Relaxed structures: Cd2SiMoO7

In Cd2SiMoO7, every Cd atom was replaced by Mg or Zn. Each began in the structure of Cd2SiMoO7, and the atoms and the lattice relaxed within its symmetry.

Zn2SiMoO7 (Cm), held on the lattice of Cd2SiMoO7, relaxed in PBEsol (VASP):
{"group": "Cm", "cell": {"a": 6.618, "b": 9.148, "c": 5.07, "beta": 100.19}, "sites": [["Mo", "2a", 0.2587, 0, 0.9045], ["O", "2a", 0.0702, 0.5, 0.8655], ["O", "2a", 0.383, 0, 0.2646], ["O", "2a", 0.4924, 0.5, 0.9952], ["O", "4b", 0.2194, 0.1612, 0.7072], ["O", "4b", 0.2772, 0.3465, 0.2947], ["Si", "2a", 0.272, 0.5, 0.1119], ["Zn", "4b", 0.0153, 0.2914, 0.4273]]}
